Relaxed structures: Ba2SrTi3O9

Biaxial strain was applied to Ba2SrTi3O9 in the (001) plane. Positive strain is tensile. The atoms and the rest of the lattice relaxed, so that the only stress is the imposed one.

Ba2SrTi3O9 (P4mm), relaxed in revPBE (SIESTA):
{"group": "P4mm", "cell": {"a": 3.99, "c": 12.613}, "sites": [["Ba", "1b", 0.5, 0.5, 0.1998], ["Ba", "1b", 0.5, 0.5, 0.8605], ["O", "1a", 0, 0, 0.1811], ["O", "1a", 0, 0, 0.5185], ["O", "1a", 0, 0, 0.8411], ["O", "2c", 0, 0.5, 0.0198], ["O", "2c", 0, 0.5, 0.3601], ["O", "2c", 0, 0.5, 0.6786], ["Sr", "1b", 0.5, 0.5, 0.5337], ["Ti", "1a", 0, 0, 0.0367], ["Ti", "1a", 0, 0, 0.3759], ["Ti", "1a", 0, 0, 0.6957]]}

Ba2SrTi3O9 (P4mm), -0.8% biaxial strain in the (001) plane, relaxed in PBE (VASP):
{"group": "P4mm", "cell": {"a": 3.941, "c": 12.515}, "sites": [["Ba", "1b", 0.5, 0.5, 0.1997], ["Ba", "1b", 0.5, 0.5, 0.8608], ["O", "1a", 0, 0, 0.1822], ["O", "1a", 0, 0, 0.519], ["O", "1a", 0, 0, 0.8427], ["O", "2c", 0, 0.5, 0.0196], ["O", "2c", 0, 0.5, 0.3594], ["O", "2c", 0, 0.5, 0.6788], ["Sr", "1b", 0.5, 0.5, 0.5338], ["Ti", "1a", 0, 0, 0.036], ["Ti", "1a", 0, 0, 0.3747], ["Ti", "1a", 0, 0, 0.6955]]}

Ba2SrTi3O9 (P4mm), -0.8% biaxial strain in the (001) plane, relaxed in revPBE (SIESTA):
{"group": "P4mm", "cell": {"a": 3.959, "c": 12.797}, "sites": [["Ba", "1b", 0.5, 0.5, 0.2014], ["Ba", "1b", 0.5, 0.5, 0.8615], ["O", "1a", 0, 0, 0.1799], ["O", "1a", 0, 0, 0.518], ["O", "1a", 0, 0, 0.8389], ["O", "2c", 0, 0.5, 0.0193], ["O", "2c", 0, 0.5, 0.3598], ["O", "2c", 0, 0.5, 0.6776], ["Sr", "1b", 0.5, 0.5, 0.5353], ["Ti", "1a", 0, 0, 0.038], ["Ti", "1a", 0, 0, 0.3776], ["Ti", "1a", 0, 0, 0.696]]}

Ba2SrTi3O9 (P4mm), -1.6% biaxial strain in the (001) plane, relaxed in PBE (VASP):
{"group": "P4mm", "cell": {"a": 3.909, "c": 12.741}, "sites": [["Ba", "1b", 0.5, 0.5, 0.2019], ["Ba", "1b", 0.5, 0.5, 0.8623], ["O", "1a", 0, 0, 0.1805], ["O", "1a", 0, 0, 0.5183], ["O", "1a", 0, 0, 0.8399], ["O", "2c", 0, 0.5, 0.0187], ["O", "2c", 0, 0.5, 0.3588], ["O", "2c", 0, 0.5, 0.6775], ["Sr", "1b", 0.5, 0.5, 0.5363], ["Ti", "1a", 0, 0, 0.0377], ["Ti", "1a", 0, 0, 0.377], ["Ti", "1a", 0, 0, 0.6961]]}

Ba2SrTi3O9 (P4mm), -1.6% biaxial strain in the (001) plane, relaxed in revPBE (SIESTA):
{"group": "P4mm", "cell": {"a": 3.927, "c": 13.063}, "sites": [["Ba", "1b", 0.5, 0.5, 0.2041], ["Ba", "1b", 0.5, 0.5, 0.8635], ["O", "1a", 0, 0, 0.178], ["O", "1a", 0, 0, 0.5171], ["O", "1a", 0, 0, 0.836], ["O", "2c", 0, 0.5, 0.0182], ["O", "2c", 0, 0.5, 0.3592], ["O", "2c", 0, 0.5, 0.6763], ["Sr", "1b", 0.5, 0.5, 0.5381], ["Ti", "1a", 0, 0, 0.0395], ["Ti", "1a", 0, 0, 0.3798], ["Ti", "1a", 0, 0, 0.6965]]}

Ba2SrTi3O9 (P4mm), -2.4% biaxial strain in the (001) plane, relaxed in PBE (VASP):
{"group": "P4mm", "cell": {"a": 3.877, "c": 13.053}, "sites": [["Ba", "1b", 0.5, 0.5, 0.2052], ["Ba", "1b", 0.5, 0.5, 0.8648], ["O", "1a", 0, 0, 0.1781], ["O", "1a", 0, 0, 0.5172], ["O", "1a", 0, 0, 0.8362], ["O", "2c", 0, 0.5, 0.0173], ["O", "2c", 0, 0.5, 0.3581], ["O", "2c", 0, 0.5, 0.6758], ["Sr", "1b", 0.5, 0.5, 0.5398], ["Ti", "1a", 0, 0, 0.0396], ["Ti", "1a", 0, 0, 0.3798], ["Ti", "1a", 0, 0, 0.6968]]}

Ba2SrTi3O9 (P4mm), -2.4% biaxial strain in the (001) plane, relaxed in revPBE (SIESTA):
{"group": "P4mm", "cell": {"a": 3.895, "c": 13.405}, "sites": [["Ba", "1b", 0.5, 0.5, 0.2079], ["Ba", "1b", 0.5, 0.5, 0.8664], ["O", "1a", 0, 0, 0.1756], ["O", "1a", 0, 0, 0.5159], ["O", "1a", 0, 0, 0.8325], ["O", "2c", 0, 0.5, 0.0167], ["O", "2c", 0, 0.5, 0.3584], ["O", "2c", 0, 0.5, 0.6746], ["Sr", "1b", 0.5, 0.5, 0.5418], ["Ti", "1a", 0, 0, 0.041], ["Ti", "1a", 0, 0, 0.3824], ["Ti", "1a", 0, 0, 0.6971]]}

Ba2SrTi3O9 (P4mm), -2.4% biaxial strain in the (001) plane, other dimensions held, relaxed in PBE (VASP):
{"group": "P4mm", "cell": {"a": 3.877, "c": 12.339}, "sites": [["Ba", "1b", 0.5, 0.5, 0.1981], ["Ba", "1b", 0.5, 0.5, 0.8595], ["O", "1a", 0, 0, 0.1845], ["O", "1a", 0, 0, 0.5202], ["O", "1a", 0, 0, 0.8458], ["O", "2c", 0, 0.5, 0.0199], ["O", "2c", 0, 0.5, 0.3595], ["O", "2c", 0, 0.5, 0.6796], ["Sr", "1b", 0.5, 0.5, 0.5314], ["Ti", "1a", 0, 0, 0.0347], ["Ti", "1a", 0, 0, 0.3728], ["Ti", "1a", 0, 0, 0.6952]]}

Ba2SrTi3O9 (P4mm), -2.4% biaxial strain in the (001) plane, other dimensions held, relaxed in revPBE (SIESTA):
{"group": "P4mm", "cell": {"a": 3.895, "c": 12.603}, "sites": [["Ba", "1b", 0.5, 0.5, 0.1995], ["Ba", "1b", 0.5, 0.5, 0.8602], ["O", "1a", 0, 0, 0.1822], ["O", "1a", 0, 0, 0.5192], ["O", "1a", 0, 0, 0.8423], ["O", "2c", 0, 0.5, 0.0195], ["O", "2c", 0, 0.5, 0.3597], ["O", "2c", 0, 0.5, 0.6785], ["Sr", "1b", 0.5, 0.5, 0.5328], ["Ti", "1a", 0, 0, 0.0367], ["Ti", "1a", 0, 0, 0.3757], ["Ti", "1a", 0, 0, 0.696]]}
